MgZnGa (I-4m2)

This crystal was modelled from MgCdSi (I-4m2; itself made from Al2Cu by substitution) by replacing Si by Ga, then replacing Cd by Zn.

Method
PBEsol: plane-wave DFT (VASP), gave the structure
PET-MAD-S 1.6: machine-learned potential, relaxed for itself

Computing times, on virtual CPUs of a shared server
Method | k-points | One run
PBEsol (VASP) | 10×10×10 | 88 s on 1 CPU
PET-MAD-S 1.6 | n/a | under 1 s on 1 CPU
One run is the wall time to compute the 3-atom cell from scratch, at fixed geometry with those k-points, plus any analysis of its bands, orbitals and charges, which differs between methods.

A machine-learned potential finds that this structure, once disturbed, distorts and gains at least 239 meV per atom. The density of states is a broadened average over interpolated bands, and can be 20% or more from the value at the Fermi level itself. The Fermi velocity is from interpolated bands, which at times puts it 10 to 20% too low.

Structure
The crystal is tetragonal (I-4m2). Its primitive cell in POSCAR format:
MgZnGa
1.0
-2.4709 2.4709 2.5463
2.4709 -2.4709 2.5463
2.4709 2.4709 -2.5463
Mg Ga Zn
1 1 1
Direct
0.5 0.5 0
0.25 0.75 0.5
0.75 0.25 0.5

Properties
Formation energy (eV/atom): PBEsol gives 0.191, PET-MAD-S 1.6 gives 0.168
Volume per atom (Å³): PBEsol gives 20.73, PET-MAD-S 1.6 gives 20.98
Density of states at E_F (states/eV per atom): PBEsol gives 0.46
Mean Fermi velocity (10⁵ m/s): PBEsol gives 11.2

It has no band gap in PBEsol, and the states at the Fermi level are mainly Ga p and Zn p.

Stability
At 0 K, PET-MAD-S 1.6 finds it unstable, with imaginary vibration at the zone centre (down to 32i cm⁻¹). In PBEsol it is unstable against its elements.